Relaxed structures: InAl3P2As2

Biaxial strain was applied to InAl3P2As2 in the (010) plane. Positive strain is tensile. Indices refer to the conventional cell of the ordered crystal (Pmm2). On the tetragonal axes of the simpler crystal in which Al and In aren't told apart, (010) is of the type {100}. The atoms and the rest of the lattice relaxed, so that the only stress is the imposed one.

InAl3P2As2 (Pmm2), relaxed in PBEsol (VASP):
{"group": "Pmm2", "cell": {"a": 4.006, "b": 4.019, "c": 11.339}, "sites": [["Al", "1a", 0, 0, 0.9956], ["Al", "1d", 0.5, 0.5, 0.2455], ["Al", "1d", 0.5, 0.5, 0.7631], ["As", "1c", 0.5, 0, 0.1208], ["As", "1c", 0.5, 0, 0.6402], ["In", "1a", 0, 0, 0.4955], ["P", "1b", 0, 0.5, 0.3598], ["P", "1b", 0, 0.5, 0.8796]]}

InAl3P2As2 (Pmm2), -1.5% biaxial strain in the (010) plane, relaxed in PBEsol (VASP):
{"group": "Pmm2", "cell": {"a": 3.946, "b": 4.062, "c": 11.169}, "sites": [["Al", "1a", 0, 0, 0.9945], ["Al", "1d", 0.5, 0.5, 0.2443], ["Al", "1d", 0.5, 0.5, 0.7622], ["As", "1c", 0.5, 0, 0.1218], ["As", "1c", 0.5, 0, 0.6417], ["In", "1a", 0, 0, 0.4941], ["P", "1b", 0, 0.5, 0.3607], ["P", "1b", 0, 0.5, 0.8807]]}

InAl3P2As2 (Pmm2), +1.5% biaxial strain in the (010) plane, relaxed in PBEsol (VASP):
{"group": "Pmm2", "cell": {"a": 3.981, "b": 4.066, "c": 11.509}, "sites": [["Al", "1a", 0, 0, 0.0035], ["Al", "1d", 0.5, 0.5, 0.2363], ["Al", "1d", 0.5, 0.5, 0.7536], ["As", "1b", 0, 0.5, 0.361], ["As", "1b", 0, 0.5, 0.8801], ["In", "1a", 0, 0, 0.5034], ["P", "1c", 0.5, 0, 0.1213], ["P", "1c", 0.5, 0, 0.6408]]}

InAl3P2As2 (Pmm2), +3% biaxial strain in the (010) plane, relaxed in PBEsol (VASP):
{"group": "Pmm2", "cell": {"a": 3.948, "b": 4.126, "c": 11.679}, "sites": [["Al", "1a", 0, 0, 0.0027], ["Al", "1d", 0.5, 0.5, 0.2358], ["Al", "1d", 0.5, 0.5, 0.7529], ["As", "1b", 0, 0.5, 0.362], ["As", "1b", 0, 0.5, 0.8808], ["In", "1a", 0, 0, 0.5025], ["P", "1c", 0.5, 0, 0.122], ["P", "1c", 0.5, 0, 0.6413]]}

InAl3P2As2 (Pmm2), +3% biaxial strain in the (010) plane, other dimensions held, relaxed in PBEsol (VASP):
{"group": "Pmm2", "cell": {"a": 4.019, "b": 4.126, "c": 11.679}, "sites": [["Al", "1a", 0, 0, 0.0033], ["Al", "1d", 0.5, 0.5, 0.2364], ["Al", "1d", 0.5, 0.5, 0.7535], ["As", "1b", 0, 0.5, 0.3613], ["As", "1b", 0, 0.5, 0.8801], ["In", "1a", 0, 0, 0.5032], ["P", "1c", 0.5, 0, 0.1214], ["P", "1c", 0.5, 0, 0.6407]]}
